Relaxed structures: BiSbTe3

In a sheet of BiSbTe3, one Bi atom in 4 was replaced by Ti or Pb. All runs used one cell of 20 atoms, in which the atoms and the in-plane lattice relaxed.

Pb substituting for Bi in a sheet of BiSbTe3, 1 in 4, relaxed in PBEsol (GPAW):
20
Lattice="-7.4099 4.2662 0 0 -8.5325 0 0 0 20.469" pbc="T T F"
Te -1.162 -4.239 6.531
Te -4.996 -2.133 6.503
Te -1.162 -0.028 6.531
Te -5.019 2.133 6.509
Bi -3.714 -4.265 8.249
Sb -7.395 -2.133 8.227
Bi -3.714 -0.002 8.249
Sb -7.391 2.133 8.228
Te -2.399 -6.399 10.239
Te -6.222 -4.238 10.18
Te -6.222 -0.028 10.18
Te -2.425 -2.133 10.256
Bi -4.911 -2.133 12.242
Pb -4.931 2.133 12.224
Sb -1.256 -4.258 12.269
Sb -1.256 -0.008 12.269
Te -0.067 -6.399 13.932
Te -0.103 -2.133 13.941
Te -3.605 -4.242 13.966
Te -3.605 -0.025 13.966
